Crystal record: PdPt3Ge8 (Pm-3m)

PdPt3Ge8 was derived from PtSn2 (Fm-3m) by replacing 25% of the Pt by Pd in an ordered pattern, then replacing Sn by Ge.

How was it computed?
VASP relaxed the cell in r2SCAN, with PBE PAW potentials (Ge_d, Pd, Pt), a 500 eV cutoff, Gaussian smearing of 0.1 eV. That geometry also served for LAK (VASP). A copy was also relaxed with PBEsol (VASP) and the machine-learned potential SevenNet-l3i5.

Computing times, on virtual CPUs of a shared Intel Xeon server
Method | k-points | One run
r2SCAN (VASP) | 5×5×5 | not given
PBEsol (VASP) | 5×5×5 | not given
LAK (VASP) | 5×5×5 | not given
TM (VASP) | 5×5×5 | not given
SevenNet-l3i5 | n/a | under 1 s on 1 CPU
PBEsol+DMFT (w2dynamics) | 6×6×6 | 6 min on 8 CPUs
One run is the wall time to compute the 12-atom cell from scratch, at fixed geometry with those k-points, plus any analysis of its bands, orbitals and charges, which differs between methods. DMFT's k-points and times are for primitive cells, which can have fewer atoms, and one run covers its bands and all the iterations of its loop.

Optical values are for the mean permittivity over polarisations, from direct transitions, broadened by 0.1 eV or more, and lack excitons, local fields and phonons. They have a k-mesh of their own (8×8×8), which can leave them a few per cent off. Free electrons have Gaussian fillings of 0.2 eV here, and an assumed damping of 0.1 eV. In tests on known metals, the reflectance of orange or red light was typically 5 points off, but up to 30 in coloured ones such as copper and gold. In tests on known crystals, the index and extinction at 193 nm were typically 0.1 off, and at times 0.6.

Where are the atoms?
{"space_group": "Pm-3m (No. 221)", "abc_angstrom": [6.021, 6.021, 6.021], "angles": [90, 90, 90], "sites": [["Ge", "8g", 0.2498, 0.2498, 0.2498], ["Pd", "1a", 0, 0, 0], ["Pt", "3c", 0, 0.5, 0.5]]}

What does the calculation predict?
Property | Method and value
Formation energy (eV/atom) | r2SCAN gives −0.238, PBEsol gives −0.319, SevenNet-l3i5 gives −0.315
Volume per atom (Å³) | r2SCAN gives 18.19, PBEsol gives 18.01, SevenNet-l3i5 gives 18.36
Reflectance at 589 nm (%) | r2SCAN gives 59.4, PBEsol gives 60.3, LAK gives 52.3
Refractive index at 589 nm | r2SCAN gives 3.13, PBEsol gives 2.50, LAK gives 2.89
Extinction coefficient at 193 nm | r2SCAN gives 2.76, PBEsol gives 2.69, LAK gives 2.61
Bulk modulus (GPa) | SevenNet-l3i5 gives 94

It has no band gap in r2SCAN. Dynamical mean-field theory (PBEsol+DMFT in w2dynamics; U = 5.1 eV and J = 0.7 eV on Pd d) describes the paramagnet at 600 K. Such results depend on U and J. The paramagnet is a Fermi liquid. It has a mass enhancement of 1.0 and no large unscreened d moment.

What is known of its stability?
At 0 K, SevenNet-l3i5 finds no imaginary vibration at the zone centre.